Relaxed structures: Ba3Al2Sn2

The outermost plane of Al on both faces of a (100) film of Ba3Al2Sn2 was replaced by Ga, Cd or In. The film has 35 atoms in its cell. They relaxed, at the in-plane lattice that an earlier step gave it.

A (100) film of Ba3Al2Sn2, about 11 Å thick, relaxed in PBEsol:
35
Lattice="20.5397 0 0 0 5.1438 0 0 0 22.1417" pbc="T T F"
Ba 10.27 2.572 6.317
Ba 3.794 0 6.393
Ba 16.746 0 6.393
Al 1.28 2.572 6.544
Al 19.259 2.572 6.544
Sn 7.444 0 6.579
Sn 13.096 0 6.579
Al 8.99 0 8.731
Al 11.55 0 8.731
Ba 0 0 8.776
Sn 2.824 2.572 8.799
Ba 6.542 2.572 8.776
Ba 13.998 2.572 8.776
Sn 17.715 2.572 8.799
Ba 3.851 0 11.071
Sn 7.525 0 11.071
Sn 13.014 0 11.071
Ba 16.689 0 11.071
Al 1.277 2.572 11.071
Ba 10.27 2.572 11.071
Al 19.262 2.572 11.071
Sn 2.824 2.572 13.342
Sn 17.715 2.572 13.342
Ba 0 0 13.366
Al 8.99 0 13.411
Al 11.55 0 13.411
Ba 6.542 2.572 13.366
Ba 13.998 2.572 13.366
Sn 7.444 0 15.562
Sn 13.096 0 15.562
Al 1.28 2.572 15.598
Al 19.259 2.572 15.598
Ba 3.794 0 15.748
Ba 16.746 0 15.748
Ba 10.27 2.572 15.824

A (100) film of Ba3Al2Sn2, about 11 Å thick, relaxed in r2SCAN:
35
Lattice="20.5397 0 0 0 5.1438 0 0 0 22.1417" pbc="T T F"
Ba 10.27 2.572 6.13
Ba 3.811 0 6.233
Ba 16.729 0 6.233
Al 1.28 2.572 6.425
Al 19.259 2.572 6.425
Sn 7.496 0 6.479
Sn 13.044 0 6.479
Ba 0 0 8.704
Al 8.981 0 8.678
Al 11.559 0 8.678
Sn 2.779 2.572 8.737
Ba 6.518 2.572 8.716
Ba 14.022 2.572 8.716
Sn 17.761 2.572 8.737
Ba 3.842 0 11.071
Sn 7.55 0 11.071
Sn 12.99 0 11.071
Ba 16.698 0 11.071
Al 1.27 2.572 11.071
Ba 10.27 2.572 11.071
Al 19.27 2.572 11.071
Ba 0 0 13.438
Sn 2.779 2.572 13.405
Ba 6.518 2.572 13.426
Ba 14.022 2.572 13.426
Sn 17.761 2.572 13.405
Al 8.981 0 13.464
Al 11.559 0 13.464
Sn 7.496 0 15.663
Sn 13.044 0 15.663
Al 1.28 2.572 15.716
Al 19.259 2.572 15.716
Ba 3.811 0 15.909
Ba 16.729 0 15.909
Ba 10.27 2.572 16.012

A (100) film of Ba3Al2Sn2, about 11 Å thick, with Ga for the outermost Al, relaxed in PBEsol:
35
Lattice="20.5397 0 0 0 5.1438 0 0 0 22.5043" pbc="T T F"
Ba 10.27 2.572 6.516
Ba 3.672 0 6.589
Ba 16.868 0 6.589
Sn 7.403 0 6.77
Sn 13.137 0 6.77
Ga 1.231 2.572 6.754
Ga 19.309 2.572 6.754
Ba 0 0 8.946
Al 8.987 0 8.901
Al 11.552 0 8.901
Sn 2.818 2.572 9
Ba 6.523 2.572 8.959
Ba 14.017 2.572 8.959
Sn 17.721 2.572 9
Ba 3.861 0 11.252
Sn 7.534 0 11.252
Sn 13.006 0 11.252
Ba 16.678 0 11.252
Al 1.274 2.572 11.252
Ba 10.27 2.572 11.252
Al 19.266 2.572 11.252
Sn 2.818 2.572 13.504
Ba 6.523 2.572 13.546
Ba 14.017 2.572 13.546
Sn 17.721 2.572 13.504
Ba 0 0 13.558
Al 8.987 0 13.603
Al 11.552 0 13.603
Sn 7.403 0 15.735
Sn 13.137 0 15.735
Ga 1.231 2.572 15.751
Ga 19.309 2.572 15.751
Ba 3.672 0 15.915
Ba 16.868 0 15.915
Ba 10.27 2.572 15.988

A (100) film of Ba3Al2Sn2, about 11 Å thick, with Ga for the outermost Al, relaxed in r2SCAN:
35
Lattice="20.5397 0 0 0 5.1438 0 0 0 22.5043" pbc="T T F"
Ba 10.27 2.572 6.334
Ba 3.674 0 6.433
Ba 16.865 0 6.433
Ga 1.231 2.572 6.623
Ga 19.308 2.572 6.623
Sn 7.457 0 6.67
Sn 13.083 0 6.67
Ba 0 0 8.864
Al 8.978 0 8.851
Al 11.562 0 8.851
Sn 2.771 2.572 8.94
Ba 6.496 2.572 8.897
Ba 14.044 2.572 8.897
Sn 17.769 2.572 8.94
Ba 3.845 0 11.252
Sn 7.555 0 11.252
Sn 12.985 0 11.252
Ba 16.695 0 11.252
Al 1.268 2.572 11.252
Ba 10.27 2.572 11.252
Al 19.272 2.572 11.252
Ba 0 0 13.64
Sn 2.771 2.572 13.565
Ba 6.496 2.572 13.607
Ba 14.044 2.572 13.607
Sn 17.769 2.572 13.565
Al 8.978 0 13.653
Al 11.562 0 13.653
Sn 7.457 0 15.834
Sn 13.083 0 15.834
Ga 1.231 2.572 15.881
Ga 19.308 2.572 15.881
Ba 3.674 0 16.071
Ba 16.865 0 16.071
Ba 10.27 2.572 16.17

A (100) film of Ba3Al2Sn2, about 11 Å thick, with Cd for the outermost Al, relaxed in PBEsol:
35
Lattice="20.5397 0 0 0 5.1438 0 0 0 22.5043" pbc="T T F"
Cd 1.378 2.572 6.41
Cd 19.162 2.572 6.41
Ba 10.27 2.572 6.47
Ba 3.945 0 6.682
Sn 7.475 0 6.735
Sn 13.065 0 6.735
Ba 16.594 0 6.682
Ba 0 0 8.923
Al 8.99 0 8.913
Al 11.55 0 8.913
Sn 2.81 2.572 8.967
Ba 6.568 2.572 8.971
Ba 13.971 2.572 8.971
Sn 17.729 2.572 8.967
Ba 3.835 0 11.252
Sn 7.538 0 11.252
Sn 13.002 0 11.252
Ba 16.705 0 11.252
Al 1.299 2.572 11.252
Ba 10.27 2.572 11.252
Al 19.241 2.572 11.252
Sn 2.81 2.572 13.537
Ba 6.568 2.572 13.533
Ba 13.971 2.572 13.533
Sn 17.729 2.572 13.537
Ba 0 0 13.581
Al 8.99 0 13.591
Al 11.55 0 13.591
Ba 3.945 0 15.822
Sn 7.475 0 15.769
Sn 13.065 0 15.769
Ba 16.594 0 15.822
Ba 10.27 2.572 16.034
Cd 1.378 2.572 16.094
Cd 19.162 2.572 16.094

A (100) film of Ba3Al2Sn2, about 11 Å thick, with Cd for the outermost Al, relaxed in r2SCAN:
35
Lattice="20.5397 0 0 0 5.1438 0 0 0 22.5043" pbc="T T F"
Cd 1.388 2.572 6.281
Ba 10.27 2.572 6.307
Cd 19.152 2.572 6.281
Ba 3.973 0 6.541
Ba 16.566 0 6.541
Sn 7.509 0 6.658
Sn 13.031 0 6.658
Ba 0 0 8.852
Al 8.985 0 8.867
Al 11.554 0 8.867
Sn 2.767 2.572 8.913
Ba 6.552 2.572 8.925
Ba 13.988 2.572 8.925
Sn 17.772 2.572 8.913
Ba 3.836 0 11.252
Sn 7.554 0 11.252
Sn 12.986 0 11.252
Ba 16.704 0 11.252
Al 1.293 2.572 11.252
Ba 10.27 2.572 11.252
Al 19.247 2.572 11.252
Al 8.985 0 13.637
Al 11.554 0 13.637
Sn 2.767 2.572 13.592
Ba 6.552 2.572 13.579
Ba 13.988 2.572 13.579
Sn 17.772 2.572 13.592
Ba 0 0 13.652
Sn 7.509 0 15.846
Sn 13.031 0 15.846
Ba 3.973 0 15.964
Ba 16.566 0 15.964
Cd 1.388 2.572 16.224
Ba 10.27 2.572 16.197
Cd 19.152 2.572 16.224

A (100) film of Ba3Al2Sn2, about 11 Å thick, with In for the outermost Al, relaxed in PBEsol:
35
Lattice="20.5397 0 0 0 5.1438 0 0 0 22.5043" pbc="T T F"
In 1.415 2.572 6.338
In 19.125 2.572 6.338
Ba 3.89 0 6.537
Ba 16.65 0 6.537
Ba 10.27 2.572 6.5
Sn 7.484 0 6.76
Sn 13.056 0 6.76
Ba 0 0 8.871
Al 8.99 0 8.933
Al 11.549 0 8.933
Sn 2.792 2.572 8.96
Ba 6.515 2.572 8.958
Ba 14.025 2.572 8.958
Sn 17.747 2.572 8.96
Ba 3.804 0 11.252
Sn 7.505 0 11.252
Sn 13.035 0 11.252
Ba 16.736 0 11.252
Al 1.284 2.572 11.252
Ba 10.27 2.572 11.252
Al 19.256 2.572 11.252
Sn 2.792 2.572 13.544
Ba 6.515 2.572 13.546
Ba 14.025 2.572 13.546
Sn 17.747 2.572 13.544
Ba 0 0 13.634
Al 8.99 0 13.571
Al 11.549 0 13.571
Sn 7.484 0 15.744
Sn 13.056 0 15.744
Ba 3.89 0 15.967
Ba 16.65 0 15.967
Ba 10.27 2.572 16.005
In 1.415 2.572 16.166
In 19.125 2.572 16.166

A (100) film of Ba3Al2Sn2, about 11 Å thick, with In for the outermost Al, relaxed in r2SCAN:
35
Lattice="20.5397 0 0 0 5.1438 0 0 0 22.5043" pbc="T T F"
In 1.43 2.572 6.211
In 19.11 2.572 6.211
Ba 10.27 2.572 6.316
Ba 3.916 0 6.372
Ba 16.624 0 6.372
Sn 7.53 0 6.669
Sn 13.01 0 6.669
Ba 0 0 8.796
Al 8.981 0 8.881
Al 11.559 0 8.881
Sn 2.747 2.572 8.903
Ba 6.489 2.572 8.906
Ba 14.051 2.572 8.906
Sn 17.793 2.572 8.903
Ba 3.801 0 11.252
Sn 7.535 0 11.252
Sn 13.004 0 11.252
Ba 16.738 0 11.252
Al 1.286 2.572 11.252
Ba 10.27 2.572 11.252
Al 19.254 2.572 11.252
Al 8.981 0 13.623
Al 11.559 0 13.623
Sn 2.747 2.572 13.602
Ba 6.489 2.572 13.598
Ba 14.051 2.572 13.598
Sn 17.793 2.572 13.602
Ba 0 0 13.708
Sn 7.53 0 15.835
Sn 13.01 0 15.835
Ba 3.916 0 16.132
Ba 16.624 0 16.132
Ba 10.27 2.572 16.188
In 1.43 2.572 16.293
In 19.11 2.572 16.293
